Relaxed structures: VSnS2Se2

In VSnS2Se2, one Sn atom in 4 was replaced by Al, In or Sb. All runs used one cell of 24 atoms, in which the atoms and the lattice relaxed.

Al substituting for Sn in VSnS2Se2 (P-3m1), 1 in 4, spin-polarized, relaxed in r2SCAN+D3(BJ) (VASP):
{"group": "P-3m1", "cell": {"a": 7.042, "c": 11.55}, "sites": [["Al", "1b", 0, 0, 0.5], ["S", "2d", "1/3", "2/3", 0.3689], ["S", "6i", 0.16, 0.3201, 0.6242], ["Se", "2d", "1/3", "2/3", 0.8713], ["Se", "6i", 0.1664, 0.3329, 0.1284], ["Sn", "3f", 0, 0.5, 0.5], ["V", "1a", 0, 0, 0], ["V", "3e", 0, 0.5, 0]]}

Al substituting for Sn in VSnS2Se2 (P-3m1), 1 in 4, spin-polarized, relaxed in rev-vdW-DF2 (VASP):
{"group": "P-3m1", "cell": {"a": 7.047, "c": 11.487}, "sites": [["Al", "1b", 0, 0, 0.5], ["S", "2d", "1/3", "2/3", 0.3655], ["S", "6i", 0.1594, 0.3188, 0.6271], ["Se", "2d", "1/3", "2/3", 0.8695], ["Se", "6i", 0.1664, 0.3329, 0.1302], ["Sn", "3f", 0, 0.5, 0.5], ["V", "1a", 0, 0, 0], ["V", "3e", 0, 0.5, 0]]}

In substituting for Sn in VSnS2Se2 (P-3m1), 1 in 4, spin-polarized, relaxed in rev-vdW-DF2 (VASP):
{"group": "P-3m1", "cell": {"a": 7.143, "c": 11.453}, "sites": [["In", "1b", 0, 0, 0.5], ["S", "2d", "1/3", "2/3", 0.3659], ["S", "6i", 0.1691, 0.3382, 0.633], ["Se", "2d", "1/3", "2/3", 0.8719], ["Se", "6i", 0.1666, 0.3331, 0.1286], ["Sn", "3f", 0, 0.5, 0.5], ["V", "1a", 0, 0, 0], ["V", "3e", 0, 0.5, 0]]}

Sb substituting for Sn in VSnS2Se2 (P-3m1), 1 in 4, spin-polarized, relaxed in rev-vdW-DF2 (VASP):
{"group": "P-3m1", "cell": {"a": 7.131, "c": 11.869}, "sites": [["S", "2d", "1/3", "2/3", 0.3715], ["S", "6i", 0.17, 0.34, 0.6311], ["Sb", "1b", 0, 0, 0.5], ["Se", "2d", "1/3", "2/3", 0.876], ["Se", "6i", 0.1667, 0.3333, 0.1245], ["Sn", "3f", 0, 0.5, 0.5], ["V", "1a", 0, 0, 0], ["V", "3e", 0, 0.5, 0]]}
